Orthorhombic Fe2CoZn10 from first principles

The starting structure is that of Fe3Zn10 (Fmm2), with the Fe on one of its sites replaced by Co.

VASP relaxed the atoms and the lattice in PBE, with PBE PAW potentials (Fe_pv, Co, Zn), a 520 eV cutoff, Gaussian smearing of 0.1 eV and 4×4×4 k-points along the computed cell's own vectors. The spins are collinear and spin–orbit coupling is left out, so no moment has an orbital part. An atom's moment is the part within a sphere round it, so the atoms' moments needn't add up to the cell's. In a test, such moments on V to Ni lay typically 0.2 to 0.4 μB from measured ordered moments. In a test, a search of spin orders like the one below ended with antiparallel spins for three in four known antiferromagnets, and with parallel ones for seven in eight ferromagnets.

Computing times, on virtual CPUs of a shared server
Method | k-points | Work | Runs | Total CPU time
PBE (VASP) | 4×4×4 | 1 cell of 26 atoms, relaxed | 4 | 7.7 h
A total includes any relaxation, mostly from another method's geometry, and further runs for band edges, spin states, other properties or references, whose cells and meshes can differ.

The PBE formation energy is against the pure elements, each relaxed by the same method, and has no fitted corrections. In a test on known compounds, such values lay typically 0.05 eV per atom from measured enthalpies, and over 0.18 in one case of ten. It doesn't show whether the crystal is stable against other compounds.

The crystal is orthorhombic, Fmm2 (No. 42), with a = 12.671 Å, b = 12.764 Å, c = 8.979 Å. These and the sites are of the conventional cell, and the computed one has 26 atoms.

Element | Site | Position | Spin moment in PBE (μB)
Fe | 8c | 0, 0.3305, 0.3381 | 2.10
Fe | 8d | 0.1613, 0, 0.1674 | 2.30
Co | 8c | 0, 0.1008, 0.0966 | 1.51
Zn | 16e | 0.1761, 0.1797, 0.0012 | −0.01
Zn | 4a | 0, 0, 0.3495 | −0.01
Zn | 4a | 0, 0, 0.6403 | −0.01
Zn | 8c | 0, 0.3004, 0.0563 | −0.02
Zn | 16e | 0.1234, 0.1761, 0.3005 | −0.03
Zn | 8d | 0.1935, 0, 0.4540 | −0.03
Zn | 16e | 0.3220, 0.1269, 0.1963 | −0.02
Zn | 8d | 0.3966, 0, 0.3967 | −0.02

Property | Method and value
Net spin moment of the 26-atom cell | PBE gives 11.40 μB
Formation energy | PBE gives −0.033 eV/atom
Volume | PBE gives 13.96 Å³ per atom

In PBE the state given has parallel spins, and no gap or one of under 0.1 eV. Its spins started with sizes of 3 μB on Fe and 2.5 μB on Co. The crystal was first relaxed from a start with parallel spins, and two other patterns of signs were then tried at that geometry. The first state is the one given. The nearest other had antiparallel spins that don't cancel, with a net moment of 6.71 μB for this cell, and lay 35 meV per atom of Co or Fe above it. An order that wasn't tried may lie lower. The relaxation kept the symmetry of the atoms and their starting spins. Any distortions of under 0.02 Å were then averaged out.